Lu2CrAlO6 (P4/mmm)

This crystal was derived from Ac2CrAlO6 (P4/mmm) by replacing Ac by Lu.

How was it computed?
Our DFT code relaxed the cell in HSE06, with our DFT code's soft PAW datasets, plane waves to 590 eV, Gaussian smearing of 0.02 eV. That geometry also served for r2SCAN+SOC (VASP). A copy was also relaxed with r2SCAN (our DFT code).

Computing times, on virtual CPUs of a shared AMD EPYC server
Method | k-points | One run
HSE06 (our DFT code) | 5×5×7 | 54 s on 8 CPUs
r2SCAN (our DFT code) | 5×5×7 | 72 s on 1 CPU
r2SCAN+SOC (VASP) | 5×5×7 | not given
r2SCAN+rVV10 (our DFT code) | 5×5×7 | 39 s on 1 CPU
mTASK (VASP) | 5×5×7 | not given
HSE06+BSE (VASP) | 5×5×7 | not given
PBEsol+DMFT (w2dynamics) | 12×8×8 | not given
One run is the wall time to compute the 10-atom cell from scratch, at fixed geometry with those k-points, plus any analysis of its bands, orbitals and charges, which differs between methods. The time of a method with +BSE in its name includes its semilocal bands and screening, but not the run whose gap it borrows. DMFT's k-points and times are for primitive cells, which can have fewer atoms, and one run covers its bands and all the iterations of its loop.

A machine-learned potential finds that this structure, once disturbed, distorts and gains at least 346 meV per atom. Bulk Lu2CrAlO6 was computed with parallel spins. At its relaxed geometry under PBEsol, the lower of two antiparallel starts ends about 145 meV per magnetic atom lower, so the moment, gap and stability given are not the ground state's.

What does the calculation predict?
Band gap (eV): HSE06 gives 3.04, r2SCAN gives 1.41, r2SCAN+SOC gives 1.39
Formation energy (eV/atom): HSE06 gives −2.951, r2SCAN gives −3.091
Spin moment per atom (μB): HSE06 gives 0.30, r2SCAN gives 0.30, r2SCAN+SOC gives 0.30
Volume per atom (Å³): HSE06 gives 10.25, r2SCAN gives 10.25

AM05 in the program VASP disagrees on the band gap, giving 0.31 eV. PBEsol in our DFT code disagrees on the band gap, giving 0.34 eV. Dynamical mean-field theory (PBEsol+DMFT in w2dynamics; U = 5.7 eV and J = 0.7 eV on Cr d; a static U of 8 eV on O p; no 4f states) describes the paramagnet at 600 K. Such results depend on U and J, and a gap is typically 0.6 eV off. The paramagnet is an insulator, whose states are 76% Cr d just below the gap and 12% just above. It has a gap of about 2.0 eV and unscreened d moments of up to 2.8 μB.

What is known of its stability?
At 0 K, PBEsol in our DFT code finds it unstable in this magnetic order.

Where are the atoms?
data_Lu2CrAlO6
_symmetry_space_group_name_H-M 'P4/mmm'
_symmetry_Int_Tables_number 123
_cell_length_a 5.243
_cell_length_b 5.243
_cell_length_c 3.729
_cell_angle_alpha 90
_cell_angle_beta 90
_cell_angle_gamma 90
loop_
_atom_site_label
_atom_site_fract_x
_atom_site_fract_y
_atom_site_fract_z
O1 0 0 0.5
O2 0.5 0.5 0.5
O3 0.2449 0.2449 0
Al1 0 0 0
Cr1 0.5 0.5 0
Lu1 0 0.5 0.5